Relaxed structures: MoWGe4

Hydrostatic pressure was applied to MoWGe4. The atoms and the lattice relaxed at each pressure.

MoWGe4 (Cmmm), relaxed in r2SCAN (VASP):
{"group": "Cmmm", "cell": {"a": 4.698, "b": 8.185, "c": 4.699}, "sites": [["Ge", "4i", 0, 0.3378, 0], ["Ge", "4j", 0, 0.1618, 0.5], ["Mo", "2a", 0, 0, 0], ["W", "2c", 0, 0.5, 0.5]]}

MoWGe4 (Cmmm), relaxed in PBEsol (VASP):
{"group": "Cmmm", "cell": {"a": 4.67, "b": 8.193, "c": 4.671}, "sites": [["Ge", "4i", 0, 0.3372, 0], ["Ge", "4j", 0, 0.1623, 0.5], ["Mo", "2a", 0, 0, 0], ["W", "2c", 0, 0.5, 0.5]]}

MoWGe4 (Cmmm), at 4 GPa, relaxed in r2SCAN (VASP):
{"group": "Cmmm", "cell": {"a": 4.664, "b": 8.132, "c": 4.666}, "sites": [["Ge", "4i", 0, 0.3373, 0], ["Ge", "4j", 0, 0.1622, 0.5], ["Mo", "2a", 0, 0, 0], ["W", "2c", 0, 0.5, 0.5]]}

MoWGe4 (Cmmm), at 4 GPa, relaxed in PBEsol (VASP):
{"group": "Cmmm", "cell": {"a": 4.638, "b": 8.137, "c": 4.639}, "sites": [["Ge", "4i", 0, 0.3368, 0], ["Ge", "4j", 0, 0.1627, 0.5], ["Mo", "2a", 0, 0, 0], ["W", "2c", 0, 0.5, 0.5]]}

MoWGe4 (Cmmm), at 8 GPa, relaxed in r2SCAN (VASP):
{"group": "Cmmm", "cell": {"a": 4.634, "b": 8.084, "c": 4.636}, "sites": [["Ge", "4i", 0, 0.3369, 0], ["Ge", "4j", 0, 0.1626, 0.5], ["Mo", "2a", 0, 0, 0], ["W", "2c", 0, 0.5, 0.5]]}

MoWGe4 (Cmmm), at 8 GPa, relaxed in PBEsol (VASP):
{"group": "Cmmm", "cell": {"a": 4.609, "b": 8.088, "c": 4.609}, "sites": [["Ge", "4i", 0, 0.3365, 0], ["Ge", "4j", 0, 0.163, 0.5], ["Mo", "2a", 0, 0, 0], ["W", "2c", 0, 0.5, 0.5]]}

MoWGe4 (Cmmm), at 12 GPa, relaxed in r2SCAN (VASP):
{"group": "Cmmm", "cell": {"a": 4.606, "b": 8.04, "c": 4.607}, "sites": [["Ge", "4i", 0, 0.3366, 0], ["Ge", "4j", 0, 0.1629, 0.5], ["Mo", "2a", 0, 0, 0], ["W", "2c", 0, 0.5, 0.5]]}

MoWGe4 (Cmmm), at 12 GPa, relaxed in PBEsol (VASP):
{"group": "Cmmm", "cell": {"a": 4.582, "b": 8.043, "c": 4.583}, "sites": [["Ge", "4i", 0, 0.3362, 0], ["Ge", "4j", 0, 0.1633, 0.5], ["Mo", "2a", 0, 0, 0], ["W", "2c", 0, 0.5, 0.5]]}
